Relaxed structures: TaNbC2

Films of TaNbC2 with (010) faces were cut to different thicknesses. Each has the bulk's composition, and bare surfaces. Indices refer to the conventional cell of the ordered crystal (C2/m). On the cubic axes of the simpler crystal in which Nb and Ta aren't told apart, (010) is of the type {110}. The in-plane lattice was held at the bulk's, and all atoms relaxed.

The (010) surface of TaNbC2 (C2/m), 4.7 Å film, relaxed in r2SCAN (VASP):
24
Lattice="5.4849 -0.0006 0 -1.8298 10.3304 0 0 0 16.1412" pbc="T T F"
C 2.742 0 6.516
C 0.942 2.591 6.485
C -0.915 5.165 6.46
C 2.713 7.739 6.485
Nb 4.547 1.313 6.685
Ta 2.72 3.903 6.657
Ta 0.935 6.427 6.657
Nb -0.892 9.017 6.685
C 0 0 8.071
Ta 1.811 1.295 8.071
C 3.602 2.634 8.071
Nb -0.022 3.869 8.071
C 1.828 5.165 8.071
Nb 3.677 6.461 8.071
C 0.054 7.696 8.071
Ta 1.844 9.035 8.071
Nb 4.547 1.313 9.456
Ta 2.72 3.903 9.484
Ta 0.935 6.427 9.484
Nb -0.892 9.017 9.456
C 2.742 0 9.626
C 0.942 2.591 9.657
C -0.915 5.165 9.681
C 2.713 7.739 9.657

The (010) surface of TaNbC2 (C2/m), 6.3 Å film, relaxed in r2SCAN (VASP):
32
Lattice="5.4849 -0.0006 0 -1.8298 10.3304 0 0 0 17.7119" pbc="T T F"
C 2.742 0 6.503
C 0.937 2.604 6.504
C -0.915 5.165 6.507
C 2.718 7.726 6.504
Nb 4.555 1.31 6.656
Ta 2.729 3.893 6.685
Ta 0.926 6.437 6.685
Nb -0.9 9.02 6.656
Ta 1.815 1.288 7.944
Ta 1.84 9.041 7.944
C 0 0 7.981
C 3.631 2.602 8.016
Nb -0.015 3.869 7.993
C 1.828 5.165 8.044
Nb 3.67 6.46 7.993
C 0.025 7.728 8.016
C 2.742 0 9.668
Nb 4.585 1.295 9.719
C 0.939 2.563 9.696
C -0.915 5.165 9.731
C 2.716 7.767 9.696
Nb -0.93 9.035 9.719
Ta 2.755 3.876 9.767
Ta 0.9 6.454 9.767
Ta 1.841 1.272 11.027
Ta 1.814 9.058 11.027
Nb 0.015 3.855 11.056
Nb 3.641 6.475 11.056
C 0 0 11.204
C 3.633 2.561 11.208
C 1.828 5.165 11.209
C 0.022 7.769 11.208

The (010) surface of TaNbC2 (C2/m), 7.9 Å film, relaxed in r2SCAN (VASP):
40
Lattice="5.4849 -0.0006 0 -1.8298 10.3304 0 0 0 19.2825" pbc="T T F"
C 2.742 0 6.492
C 0.97 2.594 6.482
C -0.915 5.165 6.486
C 2.685 7.736 6.482
Nb 4.534 1.287 6.677
Ta 2.714 3.879 6.68
Ta 0.941 6.45 6.68
Nb -0.879 9.043 6.677
Nb -0.026 3.863 7.939
Nb 3.681 6.467 7.939
C 0 0 8.023
Ta 1.808 1.291 7.971
C 3.626 2.595 8.038
C 0.03 7.735 8.038
Ta 1.848 9.039 7.971
C 1.828 5.165 8.055
C 2.742 0 9.641
Nb 4.574 1.3 9.641
C 0.926 2.573 9.641
Ta 2.745 3.88 9.641
C -0.915 5.165 9.641
Ta 0.91 6.45 9.641
C 2.729 7.757 9.641
Nb -0.919 9.03 9.641
C 3.626 2.595 11.245
C 1.828 5.165 11.227
C 0.03 7.735 11.245
C 0 0 11.26
Ta 1.808 1.291 11.311
Nb -0.026 3.863 11.343
Nb 3.681 6.467 11.343
Ta 1.848 9.039 11.311
Nb 4.534 1.287 12.606
Ta 2.714 3.879 12.602
Ta 0.941 6.45 12.602
Nb -0.879 9.043 12.606
C 2.742 0 12.79
C 0.97 2.594 12.8
C -0.915 5.165 12.797
C 2.685 7.736 12.8
